Relaxed structures: TcO2

In TcO2, every Tc atom was replaced by Mn, Mo or Pt. Each began in the structure of TcO2, and the atoms and the lattice relaxed within its symmetry.

MnO2 (P42/mnm), spin-polarized, not the ground state, relaxed in PBEsol (VASP):
{"group": "P4_2/mnm", "cell": {"a": 4.4, "c": 2.845}, "sites": [["Mn", "2b", 0, 0, 0.5], ["O", "4f", 0.1953, 0.1953, 0]]}

PtO2 (P42/mnm), unstable to distortion according to a learned potential, relaxed in PBEsol (VASP):
{"group": "P4_2/mnm", "cell": {"a": 4.519, "c": 3.203}, "sites": [["O", "4f", 0.1903, 0.1903, 0], ["Pt", "2b", 0, 0, 0.5]]}

PtO2 (P42/mnm), unstable to distortion according to a learned potential, relaxed in PBE (CP2K):
{"group": "P4_2/mnm", "cell": {"a": 4.593, "c": 3.239}, "sites": [["O", "4f", 0.1906, 0.1906, 0], ["Pt", "2b", 0, 0, 0.5]]}

MnO2 (P42/mnm), held on the lattice of TcO2, spin-polarized, relaxed in PBEsol (VASP):
{"group": "P4_2/mnm", "cell": {"a": 4.785, "c": 2.717}, "sites": [["Mn", "2b", 0, 0, 0.5], ["O", "4f", 0.191, 0.191, 0]]}
